Computed properties of AgCuAs2S2 (Pmc21)

The starting structure is that of CuAsS (Pnma), with 1/2 of the Cu replaced by Ag in one ordered arrangement.

PBEsol: plane-wave DFT (VASP), gave the structure
PET-OMAD-S: machine-learned potential, relaxed for itself

Computing times, on virtual CPUs of a shared server
Method | k-points | One run
PBEsol (VASP) | 9×6×3 | 2.9 min on 12 CPUs
PET-OMAD-S | n/a | under 1 s on 1 CPU
One run is the wall time to compute the 12-atom cell from scratch, at fixed geometry with those k-points, plus any analysis of its bands, orbitals and charges, which differs between methods.

The density of states is a broadened average over interpolated bands, and can be 20% or more from the value at the Fermi level itself. The formation energy's elemental references include the S8 molecule.

The crystal is orthorhombic (Pmc21). Its primitive cell in POSCAR format:
AgCuAs2S2
1.0
3.8266 0 0
0 0 -5.6559
0 11.4905 0
S Cu As Ag
4 2 4 2
Direct
0.5 0.5946 0.8396
0.5 0.4054 0.3396
0 0.9657 0.1658
0 0.0343 0.6658
0 0.1926 0.3297
0 0.8074 0.8297
0.5 0.3916 0.0092
0 0.8956 0.4802
0.5 0.6084 0.5092
0 0.1044 0.9802
0.5 0.6864 0.1754
0.5 0.3136 0.6754

At 0 K, PET-OMAD-S finds no imaginary vibration in a supercell of 48 atoms.

Property | PBEsol | PET-OMAD-S
Formation energy (eV/atom) | −0.114 | −0.112
Volume per atom (Å³) | 20.72 | 20.74
Bulk modulus (GPa) | n/a | 64
Density of states within 0.4 eV of E_F (states/eV per atom) | 0.11 | n/a

It has no band gap in PBEsol.